Crystal record: Mn3CuAu2Sn2 (Amm2)

This crystal was modelled from Mn3Cu3Sn2 (Amm2; itself made from Mn3Sn by substitution) by replacing 66.7% of the Cu by Au in an ordered pattern.

How was it computed?
The geometry is from PBE (GPAW, 550 eV cutoff) under symmetry constraints. Values from the machine-learned potential MACE-MPA-0 follow a separate relaxation.

Computing times, on virtual CPUs of a shared server
Method | k-points | One run
PBE (GPAW) | 8×7×7 | 3.9 min on 8 CPUs
MACE-MPA-0 | n/a | under 1 s on 1 CPU
One run is the wall time to compute the 8-atom cell from scratch, at fixed geometry with those k-points, plus any analysis of its bands, orbitals and charges, which differs between methods.

The density of states is a broadened average over interpolated bands, and can be 20% or more from the value at the Fermi level itself. The formation energy's elemental references include antiferromagnetic fcc Mn. The spins were started parallel, and another order may lie lower.

Where are the atoms?
The crystal is orthorhombic (Amm2). Its primitive cell in POSCAR format:
Mn3CuAu2Sn2
1.0
4.4823 0 0
0 2.912 5.1861
0 -2.912 5.1861
Mn Au Cu Sn
3 2 1 2
Direct
0 0.1593 0.1593
0.5 0.8514 0.3195
0.5 0.3195 0.8514
0 0.1653 0.6804
0 0.6804 0.1653
0.5 0.8335 0.8335
0.5 0.3235 0.3235
0 0.6671 0.6671

What is known of its stability?
At 0 K, MACE-MPA-0 finds no imaginary vibration in a supercell of 64 atoms. In PBE it is unstable against its elements.

What does the calculation predict?
Property | Method and value
Formation energy (eV/atom) | PBE gives 0.126, MACE-MPA-0 gives 0.056
Spin moment per atom (μB) | PBE gives 1.24
Volume per atom (Å³) | PBE gives 16.92, MACE-MPA-0 gives 16.90
Bulk modulus (GPa) | MACE-MPA-0 gives 81
Density of states within 0.4 eV of E_F (states/eV per atom) | PBE gives 0.71

It has no band gap in PBE, and the states at the Fermi level are mainly Mn d.